Relaxed structures: GaSe

Biaxial strain was applied to a sheet of GaSe in its plane. Positive strain is tensile. Only the atoms relaxed in the strained cells.

A sheet of GaSe, -2% biaxial strain in its plane, relaxed in PBEsol (Quantum ESPRESSO):
4
Lattice="3.6643 0 0 -1.8321 3.1734 0 0 0 17.8231" pbc="T T F"
Se 1.832 1.058 6.486
Ga 0 2.116 7.697
Ga 0 2.116 10.126
Se 1.832 1.058 11.338

A sheet of GaSe, -2% biaxial strain in its plane, relaxed in LDA (VASP):
4
Lattice="3.6341 0 0 -1.817 3.1472 0 0 0 17.8231" pbc="T T F"
Se 1.817 1.049 6.51
Ga 0 2.098 7.712
Ga 0 2.098 10.112
Se 1.817 1.049 11.313

A sheet of GaSe, -2% biaxial strain in its plane, relaxed in r2SCAN (VASP):
4
Lattice="3.6938 0 0 -1.8469 3.1989 0 0 0 17.8231" pbc="T T F"
Se 1.847 1.066 6.503
Ga 0 2.133 7.693
Ga 0 2.133 10.13
Se 1.847 1.066 11.32

A sheet of GaSe, -1% biaxial strain in its plane, relaxed in PBEsol (Quantum ESPRESSO):
4
Lattice="3.7017 0 0 -1.8508 3.2058 0 0 0 17.8231" pbc="T T F"
Se 1.851 1.069 6.502
Ga 0 2.137 7.697
Ga 0 2.137 10.126
Se 1.851 1.069 11.321

A sheet of GaSe, -1% biaxial strain in its plane, relaxed in LDA (VASP):
4
Lattice="3.6711 0 0 -1.8356 3.1793 0 0 0 17.8231" pbc="T T F"
Se 1.836 1.06 6.527
Ga 0 2.12 7.711
Ga 0 2.12 10.112
Se 1.836 1.06 11.296

A sheet of GaSe, -1% biaxial strain in its plane, relaxed in r2SCAN (VASP):
4
Lattice="3.7314 0 0 -1.8657 3.2315 0 0 0 17.8231" pbc="T T F"
Se 1.866 1.077 6.518
Ga 0 2.154 7.692
Ga 0 2.154 10.131
Se 1.866 1.077 11.305

A sheet of GaSe, +1% biaxial strain in its plane, relaxed in PBEsol (Quantum ESPRESSO):
4
Lattice="3.7765 0 0 -1.8882 3.2705 0 0 0 17.8231" pbc="T T F"
Se 1.888 1.09 6.535
Ga 0 2.18 7.695
Ga 0 2.18 10.128
Se 1.888 1.09 11.288

A sheet of GaSe, +1% biaxial strain in its plane, relaxed in LDA (VASP):
4
Lattice="3.7453 0 0 -1.8727 3.2435 0 0 0 17.8231" pbc="T T F"
Se 1.873 1.081 6.56
Ga 0 2.162 7.709
Ga 0 2.162 10.114
Se 1.873 1.081 11.263

A sheet of GaSe, +2% biaxial strain in its plane, relaxed in PBEsol (Quantum ESPRESSO):
4
Lattice="3.8139 0 0 -1.9069 3.3029 0 0 0 17.8231" pbc="T T F"
Se 1.907 1.101 6.552
Ga 0 2.202 7.694
Ga 0 2.202 10.129
Se 1.907 1.101 11.271

A sheet of GaSe, +2% biaxial strain in its plane, relaxed in LDA (VASP):
4
Lattice="3.7824 0 0 -1.8912 3.2757 0 0 0 17.8231" pbc="T T F"
Se 1.891 1.092 6.576
Ga 0 2.184 7.708
Ga 0 2.184 10.115
Se 1.891 1.092 11.247
